Computed properties of Na2SiCSe (Ima2)

Na2SiCSe was built from Rb2SiCSe (Ima2; itself made from Cs2SiAs2 by substitution) by replacing Rb by Na.

Method
VASP relaxed the cell in PBEsol, with PBE PAW potentials (C, Na_pv, Si, Se), a 520 eV cutoff, Gaussian smearing of 0.02 eV. That geometry also served for the hybrid PBE0@PBE (GPAW). A copy was also relaxed with the machine-learned potential PET-OMAD-S.

Computing times, on virtual CPUs of a shared server
Method | k-points | One run
PBEsol (VASP) | 6×6×6 | not given
PBE0@PBE (GPAW) | 3×3×3 | 97 s on 2 CPUs
PET-OMAD-S | n/a | under 1 s on 1 CPU
One run is the wall time to compute the 10-atom cell from scratch, at fixed geometry with those k-points, plus any analysis of its bands, orbitals and charges, which differs between methods.

A machine-learned potential finds that this structure, once disturbed, distorts and gains at least 53 meV per atom. The PBE0@PBE k-mesh misses a band edge, which was reached by a step of 0.38 eV along the PBEsol bands. The formation energy's elemental references include diamond-cubic C.

Structure
data_Na2SiCSe
_symmetry_space_group_name_H-M 'Ima2'
_symmetry_Int_Tables_number 46
_cell_length_a 5.531
_cell_length_b 6.003
_cell_length_c 11.074
_cell_angle_alpha 90
_cell_angle_beta 90
_cell_angle_gamma 90
loop_
_atom_site_label
_atom_site_fract_x
_atom_site_fract_y
_atom_site_fract_z
C1 0.25 0.1521 0.1463
Si1 0 0 0.2095
Se1 0.75 0.2167 0.3597
Na1 0.25 0.5835 0.116
Na2 0.25 0.3165 0.4185

Stability
At 0 K, PET-OMAD-S finds it unstable, with imaginary vibration at the zone centre (down to 73i cm⁻¹).

Properties
Method | Band gap (eV) | Formation energy (eV/atom) | Volume per atom (Å³) | Harmonic-mean electron mass (m_e)
PBEsol | 1.49 | −0.143 | 18.38 | 0.777
PBE0@PBE | 3.03 | n/a | n/a | n/a
PET-OMAD-S | n/a | −0.147 | 18.35 | n/a

In PBEsol the gap is indirect; the valence edge is mainly C p and Se p.